Relaxed structures from a DFT study of H on Sb's site in InSb (F-43m)

They can include metastable forms and reference structures, such as a clean host or a free molecule. Learned potentials proposed many of the starting structures, and made any amorphous part.

A periodic cell (HIn27Sb26, charge +2), relaxed in r2SCAN+rVV10:
54
Lattice="9.7811 0 -9.7811 0 9.7811 -9.7811 9.7811 9.7811 0" pbc="T T T"
In 12.911 13.012 -19.378
H 11.831 12.114 -18.267
Sb 14.677 14.676 -17.947
Sb 17.907 17.892 -17.871
In 13.124 16.355 -16.312
Sb 11.519 14.698 -14.659
Sb 17.94 14.697 -14.651
Sb 11.376 8.099 -14.625
Sb 8.144 11.38 -14.645
Sb 14.716 11.509 -14.645
Sb 14.693 17.974 -14.634
In 6.548 6.561 -13.031
In 9.811 9.805 -13.001
In 6.475 13.031 -12.985
In 13.037 13.033 -12.964
Sb 17.907 11.501 -11.452
Sb 11.449 4.876 -11.37
Sb 8.153 8.191 -11.403
Sb 14.685 8.163 -11.417
Sb 11.425 11.402 -11.367
Sb 8.169 14.653 -11.424
Sb 14.686 14.71 -11.414
Sb 11.463 17.896 -11.441
Sb 4.812 11.452 -11.304
In 9.817 6.564 -9.823
In 13.035 9.74 -9.766
In 6.533 9.83 -9.784
In 9.757 13.018 -9.774
In 16.23 13.022 -9.767
In 13.003 16.244 -9.751
Sb 8.144 4.902 -8.245
Sb 4.917 8.11 -8.211
Sb 14.635 11.394 -8.15
Sb 11.416 8.132 -8.13
Sb 8.158 11.403 -8.124
Sb 11.408 14.608 -8.145
In 6.568 13.098 -6.55
In 6.495 0.03 -6.525
In 6.538 6.491 -6.519
In 9.795 9.771 -6.522
In 13.034 13.012 -6.492
In 9.816 16.249 -6.536
In 9.569 3.539 -6.289
In 3.584 9.489 -6.2
Sb 4.903 4.861 -4.902
Sb 8.158 8.14 -4.907
Sb 11.396 11.396 -4.88
In 0.055 3.311 -3.276
In 9.777 6.501 -3.287
In 6.536 9.773 -3.276
In 3.285 0.055 -3.245
In 3.307 6.478 -3.231
In 9.463 9.488 -0.312
In 6.523 6.502 -0.037

A periodic cell (HIn27Sb26), relaxed in r2SCAN+rVV10:
54
Lattice="9.7811 0 -9.7811 0 9.7811 -9.7811 9.7811 9.7811 0" pbc="T T T"
H 11.016 10.553 -18.354
Sb 17.949 17.895 -17.939
Sb 14.757 14.649 -17.826
In 12.576 10.373 -16.719
In 13.073 16.315 -16.282
In 9.803 6.542 -16.242
In 9.741 13.16 -16.128
Sb 11.466 8.317 -14.812
Sb 14.625 11.212 -14.741
Sb 8.156 11.35 -14.667
Sb 17.965 14.637 -14.65
Sb 11.529 14.65 -14.602
Sb 14.717 17.915 -14.642
In 13.018 6.615 -13.136
In 13.021 19.522 -13.053
In 6.559 6.479 -13.017
In 9.825 9.738 -13.022
In 13.182 12.934 -13.044
In 9.79 16.286 -13.045
Sb 11.415 4.9 -11.431
Sb 8.168 8.13 -11.387
Sb 14.679 8.126 -11.417
Sb 17.996 11.342 -11.365
Sb 4.917 11.35 -11.427
Sb 11.43 11.419 -11.413
Sb 8.161 14.646 -11.418
Sb 14.71 14.642 -11.389
Sb 11.426 17.885 -11.412
In 6.57 3.221 -9.783
In 9.817 6.526 -9.754
In 3.346 6.551 -9.763
In 13.06 9.778 -9.795
In 9.826 13.063 -9.765
In 6.534 16.288 -9.791
In 6.543 9.75 -9.728
In 0.084 9.757 -9.725
Sb 8.187 11.418 -8.152
Sb 14.682 11.406 -8.155
Sb 11.431 14.723 -8.151
Sb 8.17 4.885 -8.143
Sb 11.45 8.148 -8.137
Sb 4.744 8.341 -8.086
In 6.445 6.617 -6.562
In 16.302 9.745 -6.556
In 9.797 9.772 -6.521
In 13.039 13.053 -6.547
In 6.545 12.925 -6.406
Sb 4.879 4.914 -4.921
Sb 8.171 8.125 -4.904
Sb 11.435 11.403 -4.902
In 6.513 3.288 -3.293
In 6.56 9.769 -3.245
In 9.796 12.989 -3.239
In 3.478 3.436 -0.119

A periodic cell (HIn27Sb26, charge -2), relaxed in r2SCAN+rVV10:
54
Lattice="9.7811 0 -9.7811 0 9.7811 -9.7811 9.7811 9.7811 0" pbc="T T T"
In 16.322 16.359 -19.48
In 10.292 10.239 -19.323
Sb 14.453 14.592 -18.144
Sb 18.084 18.116 -18.045
H 11.658 10.15 -17.595
In 10.258 13.013 -16.614
In 12.882 9.745 -16.376
In 16.151 13.116 -16.423
In 6.632 9.833 -16.332
In 13.103 16.31 -16.333
In 19.506 16.364 -16.337
Sb 14.541 11.414 -14.802
Sb 8.329 11.525 -14.809
Sb 17.863 14.662 -14.764
Sb 11.388 14.774 -14.678
Sb 14.716 18.004 -14.727
Sb 11.423 8.06 -14.607
In 9.779 9.797 -13.089
In 16.245 9.914 -13.092
In 13.012 13.087 -13.098
In 16.291 16.314 -13.093
In 3.314 9.806 -13.016
In 6.532 13.032 -12.985
In 19.473 13.08 -13.043
In 13.078 6.468 -12.949
Sb 8.089 8.219 -11.451
Sb 11.379 4.841 -11.359
Sb 14.71 8.187 -11.418
Sb 17.999 11.32 -11.388
Sb 11.415 11.428 -11.431
Sb 8.155 14.713 -11.387
Sb 14.694 14.655 -11.442
Sb 11.422 18.019 -11.369
Sb 4.691 11.525 -11.223
In 6.599 3.259 -9.834
In 3.289 6.545 -9.833
In 9.732 6.566 -9.838
In 6.439 9.82 -9.79
In 13.051 9.802 -9.78
In 9.789 13.053 -9.773
In 12.239 2.927 -9.319
Sb 11.398 8.165 -8.164
Sb 8.113 11.436 -8.156
Sb 14.703 11.447 -8.166
Sb 11.416 14.717 -8.161
Sb 8.234 4.853 -8.142
Sb 4.908 8.117 -8.117
In 6.583 6.494 -6.499
In 9.788 9.825 -6.527
In 13.026 13.05 -6.535
Sb 4.91 4.862 -4.877
Sb 8.129 8.211 -4.882
Sb 11.404 11.443 -4.863
In 9.78 6.626 -3.211

A periodic cell (HIn27Sb26, charge -4), relaxed in r2SCAN+rVV10:
54
Lattice="9.7811 0 -9.7811 0 9.7811 -9.7811 9.7811 9.7811 0" pbc="T T T"
In 16.293 16.338 -19.48
In 10.25 10.225 -18.921
Sb 14.628 14.613 -17.931
Sb 17.974 17.988 -17.924
In 12.407 10.181 -16.762
In 10.26 12.514 -16.822
In 12.948 16.189 -16.254
In 9.695 6.525 -16.211
In 6.534 9.725 -16.22
In 16.183 12.93 -16.244
Sb 14.444 11.211 -14.817
Sb 8.279 11.454 -14.803
Sb 11.199 14.542 -14.783
Sb 11.411 8.19 -14.697
Sb 14.62 17.847 -14.655
Sb 17.882 14.549 -14.634
In 12.993 13.027 -13.174
In 9.701 9.723 -13.06
In 12.97 6.551 -13.009
In 16.283 9.969 -13.024
In 16.248 16.205 -13.002
In 9.893 16.37 -13.01
In 13.033 19.505 -12.979
In 19.496 12.938 -12.928
Sb 5.047 11.416 -11.559
Sb 11.402 4.828 -11.364
Sb 8.131 8.059 -11.379
Sb 14.683 8.169 -11.413
Sb 11.369 11.397 -11.44
Sb 14.617 14.551 -11.386
Sb 8.161 14.741 -11.4
Sb 11.329 18.074 -11.25
Sb 18.06 11.225 -11.19
In 3.355 12.93 -9.874
In 3.288 6.573 -9.809
In 6.486 9.724 -9.773
In 13.04 9.804 -9.778
In 9.78 13.065 -9.774
In 6.626 3.257 -9.75
In 9.734 6.422 -9.69
H 2.551 11.506 -9.119
Sb 11.405 8.135 -8.141
Sb 4.752 8.287 -8.084
Sb 8.133 11.4 -8.149
Sb 14.693 11.402 -8.11
Sb 11.391 14.723 -8.126
Sb 8.22 4.792 -7.965
In 6.487 6.599 -6.598
In 3.253 3.281 -6.508
In 9.749 9.754 -6.481
Sb 4.878 4.954 -4.887
Sb 11.412 11.397 -4.859
Sb 8.099 8.165 -4.822
In 6.663 3.312 -3.39

A periodic cell (HIn27Sb26, charge -3, atomic moments summing to 0.5 μB), relaxed in r2SCAN+rVV10:
54
Lattice="9.7811 0 -9.7811 0 9.7811 -9.7811 9.7811 9.7811 0" pbc="T T T"
In 16.303 16.306 -19.487
H 11.829 11.907 -19.089
In 10.29 10.251 -18.905
Sb 17.971 17.984 -17.963
Sb 14.631 14.591 -17.938
In 12.406 10.252 -16.683
In 10.096 12.509 -16.49
In 16.191 12.912 -16.251
In 12.965 16.17 -16.273
In 19.459 16.297 -16.252
In 16.266 19.428 -16.263
Sb 11.376 8.218 -14.755
Sb 14.504 11.184 -14.778
Sb 8.158 11.316 -14.684
Sb 11.286 14.529 -14.711
Sb 17.879 14.552 -14.657
Sb 14.598 17.817 -14.638
In 13.048 6.637 -13.13
In 13.061 12.982 -13.119
In 9.725 9.663 -12.99
In 16.345 9.932 -12.998
In 19.517 12.958 -12.96
In 16.257 16.189 -13.007
In 9.89 16.371 -12.989
In 13.032 19.522 -12.993
Sb 11.429 4.95 -11.522
Sb 4.984 11.427 -11.497
Sb 14.719 8.156 -11.418
Sb 11.39 11.37 -11.426
Sb 14.649 14.555 -11.354
Sb 8.181 14.717 -11.396
Sb 8.099 8.036 -11.34
Sb 18.127 11.228 -11.198
Sb 11.355 18.083 -11.245
In 6.633 3.2 -9.765
In 3.308 6.589 -9.796
In 6.481 9.749 -9.753
In 13.048 9.758 -9.783
In 9.81 13.051 -9.773
In 9.778 6.404 -9.733
Sb 8.154 11.4 -8.152
Sb 11.411 8.105 -8.145
Sb 4.768 8.293 -8.056
Sb 14.692 11.371 -8.126
Sb 11.407 14.728 -8.139
Sb 8.288 4.716 -8.019
In 6.552 6.572 -6.598
In 9.777 9.751 -6.499
In 13.042 13.05 -6.54
Sb 4.913 4.93 -4.935
Sb 11.425 11.403 -4.881
Sb 8.147 8.15 -4.84
In 6.614 3.318 -3.331
In 3.276 3.278 -0.15

A periodic cell (HIn27Sb26, charge -1, atomic moments summing to 0.5 μB), relaxed in r2SCAN+rVV10:
54
Lattice="9.7811 0 -9.7811 0 9.7811 -9.7811 9.7811 9.7811 0" pbc="T T T"
In 12.85 13.057 -19.327
H 11.108 10.269 -18.327
Sb 14.688 14.655 -17.869
Sb 17.913 17.879 -17.949
In 12.546 10.255 -16.66
In 10.279 12.874 -16.563
In 9.781 6.527 -16.265
In 6.595 9.803 -16.295
In 16.293 12.994 -16.216
In 13.111 16.341 -16.229
Sb 11.413 8.268 -14.764
Sb 8.295 11.497 -14.793
Sb 14.592 11.283 -14.75
Sb 11.478 14.646 -14.668
Sb 17.955 14.646 -14.635
Sb 14.747 17.984 -14.623
In 13.032 6.61 -13.11
In 9.767 9.803 -13.064
In 6.559 6.514 -13.004
In 3.273 9.786 -13.003
In 16.327 9.838 -13.036
In 13.148 13.021 -13.049
Sb 11.415 17.844 -11.475
Sb 11.438 4.936 -11.396
Sb 8.147 8.197 -11.388
Sb 14.684 8.165 -11.425
Sb 11.437 11.421 -11.428
Sb 8.152 14.633 -11.418
Sb 14.738 14.645 -11.367
Sb 18.021 11.374 -11.343
Sb 4.798 11.481 -11.321
In 3.326 6.548 -9.778
In 9.76 6.531 -9.769
In 0.087 9.69 -9.754
In 6.48 9.81 -9.766
In 13.051 9.79 -9.775
In 9.82 13.038 -9.767
In 6.63 3.277 -9.723
Sb 14.71 11.409 -8.154
Sb 11.428 14.703 -8.153
Sb 11.45 8.131 -8.138
Sb 4.753 8.322 -8.105
Sb 8.157 11.423 -8.14
Sb 8.275 4.851 -8.05
In 6.47 6.59 -6.576
In 9.804 9.774 -6.534
In 13.045 13.033 -6.543
Sb 4.877 4.913 -4.922
Sb 8.141 8.158 -4.907
Sb 11.428 11.403 -4.886
In 6.517 3.269 -3.305
In 9.751 6.473 -3.32
In 0.044 3.258 -3.215
In 6.494 6.488 -0.027

A periodic cell (HIn27Sb26, charge +1, atomic moments summing to 0.5 μB), relaxed in r2SCAN+rVV10:
54
Lattice="9.7811 0 -9.7811 0 9.7811 -9.7811 9.7811 9.7811 0" pbc="T T T"
In 16.348 16.331 -19.504
In 12.792 12.72 -19.359
H 11.254 11.22 -18.942
Sb 14.59 14.583 -18.011
Sb 18.058 18.067 -17.971
In 9.794 6.568 -16.332
In 16.304 13.11 -16.33
In 13.095 16.288 -16.341
Sb 17.95 14.716 -14.701
Sb 14.714 17.929 -14.721
Sb 11.434 8.122 -14.626
Sb 8.134 11.389 -14.612
Sb 14.754 11.497 -14.59
Sb 11.485 14.725 -14.609
In 6.552 6.551 -13.06
In 13.087 19.535 -13.08
In 9.773 3.319 -13.043
In 9.838 9.799 -13.002
In 13.042 13.041 -12.963
In 6.48 13.07 -12.963
Sb 14.691 8.149 -11.363
Sb 8.188 8.151 -11.417
Sb 4.834 11.388 -11.358
Sb 17.953 11.46 -11.397
Sb 8.16 14.678 -11.374
Sb 14.693 14.721 -11.414
Sb 11.422 17.978 -11.419
Sb 11.446 4.795 -11.316
Sb 11.427 11.413 -11.348
In 9.975 0.225 -9.782
In 9.834 6.533 -9.791
In 6.573 9.806 -9.804
In 16.259 13.028 -9.79
In 12.995 16.296 -9.805
In 13.053 9.766 -9.734
In 9.774 13.04 -9.741
Sb 8.118 4.922 -8.206
Sb 4.895 8.153 -8.223
Sb 11.412 8.15 -8.113
Sb 8.148 11.415 -8.117
Sb 14.654 11.432 -8.126
Sb 11.415 14.677 -8.138
In 6.55 0.02 -6.56
In 3.236 3.264 -6.487
In 6.5 6.55 -6.505
In 9.8 9.806 -6.493
In 9.559 3.544 -6.26
In 3.529 9.637 -6.285
Sb 4.892 4.887 -4.882
Sb 8.153 8.161 -4.889
Sb 11.41 11.421 -4.846
In 3.301 6.469 -3.171
In 9.764 6.556 -3.22
In 6.565 9.765 -3.2

A periodic cell (HIn27Sb26, charge +2), relaxed in r2SCAN+rVV10:
54
Lattice="9.7811 0 -9.7811 0 9.7811 -9.7811 9.7811 9.7811 0" pbc="T T T"
H 11.43 12.615 -17.927
Sb 14.68 14.699 -17.852
Sb 17.877 17.853 -17.881
In 13.119 16.404 -16.228
Sb 8.321 11.495 -14.818
Sb 11.486 14.703 -14.674
Sb 17.934 14.712 -14.657
Sb 11.387 8.068 -14.615
Sb 14.717 11.502 -14.631
Sb 14.729 18.05 -14.616
In 9.803 9.848 -13.075
In 6.533 6.566 -13.033
In 6.542 12.975 -13.038
In 13.027 13.062 -12.982
Sb 8.118 8.273 -11.459
Sb 11.461 17.855 -11.469
Sb 11.356 4.92 -11.394
Sb 14.676 8.153 -11.405
Sb 11.439 11.391 -11.394
Sb 17.907 11.501 -11.444
Sb 8.154 14.615 -11.414
Sb 14.69 14.711 -11.416
Sb 4.762 11.493 -11.258
In 9.725 6.629 -9.841
In 13.037 9.748 -9.756
In 6.5 9.848 -9.774
In 9.785 12.998 -9.789
In 16.257 13.057 -9.756
In 13.012 16.24 -9.745
In 12.863 3.399 -9.572
Sb 8.171 4.915 -8.219
Sb 4.962 8.063 -8.194
Sb 14.672 11.391 -8.159
Sb 11.422 8.113 -8.144
Sb 8.178 11.39 -8.134
Sb 11.424 14.59 -8.146
In 10.008 3.401 -6.727
In 9.827 16.24 -6.554
In 6.567 0.074 -6.507
In 6.572 6.457 -6.465
In 9.811 9.751 -6.531
In 13.065 12.995 -6.503
In 6.593 13.053 -6.536
In 3.647 9.417 -6.151
Sb 4.913 4.827 -4.876
Sb 8.161 8.157 -4.891
Sb 11.407 11.393 -4.897
In 0.037 3.281 -3.308
In 9.74 6.466 -3.293
In 6.529 9.771 -3.254
In 3.274 0.074 -3.22
In 3.32 6.458 -3.219
In 9.414 9.409 -0.368
In 6.492 6.463 -0.043

A periodic cell (HIn27Sb26, charge +2), relaxed in r2SCAN+rVV10:
54
Lattice="9.7811 0 -9.7811 0 9.7811 -9.7811 9.7811 9.7811 0" pbc="T T T"
In 12.92 12.924 -19.414
H 11.87 11.945 -18.35
Sb 14.639 14.624 -17.959
Sb 17.886 17.85 -17.869
In 13.079 16.305 -16.331
Sb 11.487 14.66 -14.656
Sb 17.926 14.671 -14.655
Sb 14.656 17.924 -14.658
Sb 11.374 8.071 -14.62
Sb 8.125 11.329 -14.648
Sb 14.708 11.489 -14.642
In 6.525 6.535 -13.048
In 9.802 9.771 -12.995
In 6.479 13.011 -13.004
In 13.024 13.009 -12.964
Sb 11.447 4.835 -11.357
Sb 8.146 8.143 -11.412
Sb 14.678 8.14 -11.407
Sb 11.411 11.377 -11.368
Sb 17.899 11.49 -11.443
Sb 8.156 14.628 -11.421
Sb 14.668 14.692 -11.416
Sb 11.445 17.878 -11.436
Sb 4.826 11.408 -11.349
In 9.807 6.523 -9.818
In 13.023 9.719 -9.766
In 6.536 9.799 -9.802
In 9.752 12.998 -9.774
In 16.211 13.006 -9.765
In 6.497 16.24 -9.809
In 12.991 16.227 -9.749
Sb 8.116 4.886 -8.236
Sb 4.902 8.105 -8.218
Sb 11.393 8.115 -8.135
Sb 8.143 11.382 -8.134
Sb 14.623 11.371 -8.149
Sb 11.399 14.589 -8.143
In 6.552 13.076 -6.558
In 6.515 6.494 -6.514
In 9.778 9.76 -6.521
In 16.248 9.768 -6.531
In 13.031 12.997 -6.491
In 9.807 16.226 -6.528
In 9.517 3.513 -6.27
In 3.568 9.479 -6.201
Sb 4.893 4.849 -4.898
Sb 8.145 8.129 -4.9
Sb 11.387 11.382 -4.884
In 3.265 0.018 -3.264
In 0.047 3.294 -3.275
In 9.762 6.481 -3.282
In 6.526 9.759 -3.264
In 3.299 6.453 -3.213
In 9.443 9.467 -0.302

A periodic cell (HIn27Sb26, charge +1, atomic moments summing to 0.5 μB), relaxed in r2SCAN+rVV10:
54
Lattice="9.7811 0 -9.7811 0 9.7811 -9.7811 9.7811 9.7811 0" pbc="T T T"
In 10.06 9.9 -19.311
H 11.415 10.471 -17.94
Sb 14.747 14.739 -17.867
Sb 18.002 17.998 -17.911
In 12.789 9.9 -16.56
In 19.534 16.286 -16.274
Sb 14.576 11.317 -14.777
Sb 11.386 8.209 -14.734
Sb 17.915 14.642 -14.663
Sb 14.706 17.956 -14.669
Sb 8.135 11.403 -14.649
Sb 11.499 14.76 -14.582
In 13.05 6.609 -13.093
In 13.097 12.984 -13.055
In 9.812 9.792 -13.02
In 16.31 9.827 -13.04
In 16.31 16.294 -13.044
Sb 11.345 4.955 -11.49
Sb 8.145 8.169 -11.429
Sb 14.68 8.181 -11.417
Sb 4.919 11.389 -11.442
Sb 11.419 11.443 -11.405
Sb 14.704 14.642 -11.428
Sb 8.171 14.71 -11.397
Sb 11.468 17.991 -11.352
Sb 18.043 11.321 -11.313
In 9.792 6.583 -9.777
In 16.361 6.61 -9.786
In 6.552 9.788 -9.76
In 13.052 9.805 -9.794
In 16.328 12.977 -9.819
In 9.8 13.073 -9.771
In 13.087 16.276 -9.807
Sb 8.086 4.956 -8.216
Sb 4.842 8.21 -8.179
Sb 11.417 8.195 -8.158
Sb 8.169 11.437 -8.155
Sb 14.661 11.441 -8.156
Sb 11.413 14.718 -8.154
In 16.296 9.802 -6.556
In 3.252 3.296 -6.537
In 6.476 6.607 -6.509
In 13.048 6.593 -6.529
In 9.78 9.798 -6.519
In 6.51 12.978 -6.488
In 9.531 3.617 -6.238
Sb 4.878 4.925 -4.905
Sb 8.156 8.181 -4.885
Sb 11.416 11.437 -4.911
In 6.525 3.338 -3.257
In 13.028 9.786 -3.3
In 9.746 12.981 -3.256
In 9.788 6.62 -3.194
In 3.535 3.6 -0.273

A periodic cell (HIn27Sb26, charge +1, atomic moments summing to 0.4 μB), relaxed in r2SCAN+rVV10:
54
Lattice="9.7811 0 -9.7811 0 9.7811 -9.7811 9.7811 9.7811 0" pbc="T T T"
Sb 14.727 14.69 -17.897
Sb 17.973 17.958 -17.915
H 11.537 11.246 -16.88
In 9.983 12.742 -16.389
In 12.854 10.004 -16.269
Sb 11.398 8.169 -14.672
Sb 8.192 11.322 -14.699
Sb 14.682 11.438 -14.684
Sb 11.42 14.575 -14.745
Sb 17.935 14.7 -14.687
Sb 14.656 17.903 -14.674
In 6.521 6.523 -13.034
In 9.762 9.724 -12.976
In 13.082 13.071 -13.03
Sb 11.354 4.92 -11.496
Sb 4.944 11.37 -11.507
Sb 17.895 11.429 -11.484
Sb 14.689 8.144 -11.414
Sb 11.431 11.408 -11.446
Sb 8.189 14.665 -11.428
Sb 14.683 14.698 -11.385
Sb 11.389 17.942 -11.43
Sb 8.118 8.118 -11.35
In 6.549 3.278 -9.788
In 3.261 6.564 -9.787
In 13.053 9.794 -9.804
In 19.52 9.844 -9.827
In 9.826 13.035 -9.803
In 6.584 16.328 -9.803
In 9.773 6.493 -9.743
In 6.508 9.796 -9.743
Sb 11.436 8.143 -8.184
Sb 8.189 11.415 -8.175
Sb 14.697 11.405 -8.181
Sb 11.43 14.681 -8.176
Sb 8.253 4.768 -8.108
Sb 4.762 8.281 -8.126
In 6.505 6.547 -6.585
In 9.8 9.761 -6.558
In 13.061 13.036 -6.567
In 0.034 6.513 -6.53
In 13.018 6.51 -6.525
In 16.268 9.755 -6.528
In 6.576 13.015 -6.522
Sb 4.907 4.889 -4.944
Sb 8.162 8.135 -4.942
Sb 11.424 11.407 -4.949
In 6.596 3.3 -3.341
In 3.306 6.547 -3.307
In 9.786 6.492 -3.325
In 6.508 9.742 -3.312
In 13.007 9.766 -3.306
In 9.773 13.007 -3.336
In 3.536 3.543 -0.307

A periodic cell (HIn27Sb26), relaxed in r2SCAN+rVV10:
54
Lattice="9.7811 0 -9.7811 0 9.7811 -9.7811 9.7811 9.7811 0" pbc="T T T"
In 16.303 16.3 -19.556
H 10.481 11.059 -18.47
Sb 17.913 17.942 -17.939
Sb 14.697 14.672 -17.846
In 10.255 12.521 -16.377
In 9.768 6.568 -16.272
In 12.62 10.331 -16.331
In 16.27 19.527 -16.275
In 16.331 13.008 -16.226
In 12.995 16.272 -16.223
Sb 11.388 8.249 -14.688
Sb 8.221 11.325 -14.691
Sb 11.368 14.587 -14.663
Sb 14.644 11.417 -14.635
Sb 17.918 14.716 -14.642
Sb 14.653 17.903 -14.623
In 13.022 6.568 -13.099
In 6.506 6.524 -12.96
In 13.091 13.1 -12.98
In 9.731 9.704 -12.924
Sb 11.341 4.904 -11.46
Sb 4.959 11.366 -11.483
Sb 17.834 11.41 -11.47
Sb 14.639 8.123 -11.395
Sb 11.416 11.413 -11.412
Sb 8.149 14.654 -11.399
Sb 11.36 17.976 -11.366
Sb 8.118 8.093 -11.257
Sb 14.671 14.712 -11.293
In 9.692 0.101 -9.791
In 13.034 9.795 -9.765
In 9.819 13.054 -9.767
In 6.586 3.306 -9.72
In 9.76 6.433 -9.652
In 3.267 6.629 -9.713
In 6.484 9.787 -9.676
Sb 11.433 8.127 -8.134
Sb 8.173 11.433 -8.131
Sb 14.691 11.406 -8.149
Sb 11.4 14.722 -8.134
Sb 8.346 4.663 -7.965
Sb 4.7 8.372 -8.015
In 6.489 6.539 -6.572
In 13.028 13.039 -6.561
In 9.779 9.753 -6.527
Sb 4.87 4.891 -4.926
Sb 8.138 8.124 -4.909
Sb 11.403 11.407 -4.92
In 6.595 3.293 -3.359
In 6.47 9.726 -3.286
In 12.987 9.771 -3.262
In 9.735 12.994 -3.295
In 9.768 6.521 -3.248
In 3.535 3.522 -0.271

A periodic cell (HIn27Sb26, charge -1, atomic moments summing to 0.5 μB), relaxed in r2SCAN+rVV10:
54
Lattice="9.7811 0 -9.7811 0 9.7811 -9.7811 9.7811 9.7811 0" pbc="T T T"
In 12.77 12.839 -19.076
H 11.035 10.301 -18.227
Sb 14.682 14.64 -17.903
Sb 17.905 17.863 -17.932
In 12.67 10.293 -16.769
In 6.567 9.784 -16.307
In 13.139 16.343 -16.27
In 9.806 6.56 -16.232
In 16.303 13.04 -16.213
Sb 11.48 8.324 -14.8
Sb 14.629 11.286 -14.756
Sb 8.222 11.451 -14.721
Sb 17.995 14.647 -14.617
Sb 11.518 14.685 -14.634
Sb 14.735 17.979 -14.612
In 12.997 6.598 -13.082
In 9.823 9.793 -13.062
In 6.58 6.516 -13.016
In 3.307 9.815 -12.975
In 16.339 9.844 -13.015
In 13.158 12.985 -13.049
In 9.864 3.298 -12.934
Sb 8.184 8.191 -11.404
Sb 14.684 8.165 -11.425
Sb 11.438 11.434 -11.406
Sb 8.167 14.654 -11.412
Sb 14.73 14.654 -11.391
Sb 11.434 17.897 -11.427
Sb 11.542 4.861 -11.287
Sb 18.035 11.381 -11.329
Sb 4.801 11.512 -11.272
In 6.584 3.246 -9.751
In 3.331 6.541 -9.774
In 9.825 6.537 -9.803
In 6.516 9.814 -9.792
In 13.053 9.781 -9.771
In 0.07 9.712 -9.698
In 9.813 13.055 -9.745
Sb 8.168 4.946 -8.14
Sb 11.441 8.149 -8.117
Sb 4.803 8.304 -8.134
Sb 8.155 11.435 -8.129
Sb 14.687 11.415 -8.137
Sb 11.431 14.717 -8.137
In 9.905 3.357 -6.555
In 3.256 3.269 -6.514
In 6.458 6.63 -6.526
In 9.809 9.811 -6.51
Sb 4.877 4.929 -4.899
Sb 8.165 8.173 -4.883
Sb 11.435 11.42 -4.846
In 6.487 3.287 -3.25
In 9.782 6.516 -3.275
In 6.489 6.489 -0.021

A periodic cell (HIn27Sb26, charge -1, atomic moments summing to 0.5 μB), relaxed in r2SCAN+rVV10:
54
Lattice="9.7811 0 -9.7811 0 9.7811 -9.7811 9.7811 9.7811 0" pbc="T T T"
H 10.478 11.06 -18.48
Sb 17.919 17.912 -17.916
Sb 14.717 14.679 -17.82
In 12.638 10.248 -16.556
In 10.388 12.577 -16.613
In 9.801 6.551 -16.254
In 6.556 9.786 -16.247
In 13.017 16.289 -16.195
Sb 8.314 11.438 -14.769
Sb 11.445 8.249 -14.718
Sb 14.592 11.367 -14.698
Sb 11.346 14.605 -14.683
Sb 17.943 14.681 -14.64
Sb 14.694 17.933 -14.62
In 6.617 13.051 -13.109
In 6.532 6.513 -12.976
In 3.252 9.778 -13.006
In 9.769 9.752 -13.02
In 13.088 13.095 -13.038
In 9.812 16.318 -13.009
Sb 17.864 11.377 -11.45
Sb 11.384 4.885 -11.426
Sb 14.658 8.133 -11.412
Sb 4.957 11.382 -11.403
Sb 11.433 11.42 -11.425
Sb 8.171 14.663 -11.388
Sb 8.184 8.118 -11.344
Sb 14.691 14.676 -11.335
Sb 11.415 17.959 -11.338
In 9.723 0.044 -9.768
In 13.058 9.807 -9.773
In 9.841 13.051 -9.76
In 6.612 3.303 -9.731
In 9.777 6.461 -9.691
In 3.339 6.597 -9.707
In 6.551 9.742 -9.705
Sb 11.459 8.132 -8.14
Sb 8.199 11.417 -8.129
Sb 14.723 11.406 -8.143
Sb 11.441 14.709 -8.126
Sb 8.361 4.707 -8.003
Sb 4.83 8.293 -8.019
In 6.568 6.493 -6.587
In 3.291 3.255 -6.532
In 9.809 9.748 -6.509
In 6.551 12.974 -6.432
Sb 4.919 4.892 -4.904
Sb 8.157 8.125 -4.887
Sb 11.434 11.404 -4.892
In 3.252 6.555 -3.32
In 6.471 9.768 -3.313
In 9.762 12.99 -3.255
In 3.439 3.435 -0.1
In 6.516 6.516 0

A periodic cell (HIn27Sb26, charge -1, atomic moments summing to 0.5 μB), relaxed in r2SCAN+rVV10:
54
Lattice="9.7811 0 -9.7811 0 9.7811 -9.7811 9.7811 9.7811 0" pbc="T T T"
In 12.638 13.019 -19.147
H 11.301 10.156 -18.056
Sb 14.633 14.698 -17.933
Sb 17.937 17.939 -17.937
In 10.228 13.021 -16.681
In 12.737 9.965 -16.588
In 9.753 6.534 -16.265
In 6.601 9.855 -16.291
In 16.243 13.06 -16.276
In 13.109 16.39 -16.253
Sb 14.576 11.333 -14.772
Sb 8.328 11.562 -14.835
Sb 11.407 8.208 -14.708
Sb 11.437 14.712 -14.703
Sb 17.922 14.651 -14.646
Sb 14.732 18.041 -14.635
In 13.059 6.589 -13.054
In 9.77 9.851 -13.094
In 13.081 13.059 -13.095
In 9.805 3.298 -12.976
In 6.539 6.549 -13.033
In 3.295 9.85 -12.983
In 16.332 9.902 -13.025
Sb 11.439 4.946 -11.363
Sb 14.693 8.214 -11.425
Sb 8.121 8.261 -11.436
Sb 11.427 11.449 -11.432
Sb 8.162 14.682 -11.413
Sb 14.716 14.653 -11.421
Sb 11.434 17.93 -11.425
Sb 18.067 11.376 -11.293
Sb 4.732 11.565 -11.247
In 6.609 3.295 -9.765
In 3.316 6.535 -9.807
In 16.29 6.544 -9.801
In 9.747 6.606 -9.821
In 13.048 9.826 -9.774
In 6.468 9.861 -9.789
In 9.808 13.063 -9.766
In 0.22 9.807 -9.595
Sb 14.705 11.451 -8.156
Sb 11.418 14.728 -8.154
Sb 8.222 4.936 -8.122
Sb 4.855 8.222 -8.148
Sb 11.426 8.18 -8.149
Sb 8.14 11.457 -8.141
In 3.254 3.286 -6.54
In 6.519 6.586 -6.515
In 9.802 9.83 -6.528
Sb 4.888 4.919 -4.903
Sb 8.15 8.216 -4.885
Sb 11.423 11.451 -4.869
In 6.521 3.286 -3.269
In 9.77 6.552 -3.281
